Relaxed structures: Pb2ScBiO6

Hydrostatic pressure was applied to Pb2ScBiO6. The atoms and the lattice relaxed at each pressure.

Pb2ScBiO6 (P4/mmm), at 1.5 GPa, relaxed in PBE (VASP):
{"group": "P4/mmm", "cell": {"a": 4.185, "c": 8.324}, "sites": [["Bi", "1c", 0.5, 0.5, 0], ["O", "2e", 0, 0.5, 0.5], ["O", "2f", 0, 0.5, 0], ["O", "2h", 0.5, 0.5, 0.249], ["Pb", "2g", 0, 0, 0.2847], ["Sc", "1d", 0.5, 0.5, 0.5]]}

Pb2ScBiO6 (P4/mmm), at 3 GPa, relaxed in PBE (VASP):
{"group": "P4/mmm", "cell": {"a": 4.169, "c": 8.287}, "sites": [["Bi", "1c", 0.5, 0.5, 0], ["O", "2e", 0, 0.5, 0.5], ["O", "2f", 0, 0.5, 0], ["O", "2h", 0.5, 0.5, 0.2488], ["Pb", "2g", 0, 0, 0.2846], ["Sc", "1d", 0.5, 0.5, 0.5]]}

Pb2ScBiO6 (P4/mmm), at 6 GPa, relaxed in PBE (VASP):
{"group": "P4/mmm", "cell": {"a": 4.141, "c": 8.226}, "sites": [["Bi", "1c", 0.5, 0.5, 0], ["O", "2e", 0, 0.5, 0.5], ["O", "2f", 0, 0.5, 0], ["O", "2h", 0.5, 0.5, 0.249], ["Pb", "2g", 0, 0, 0.284], ["Sc", "1d", 0.5, 0.5, 0.5]]}
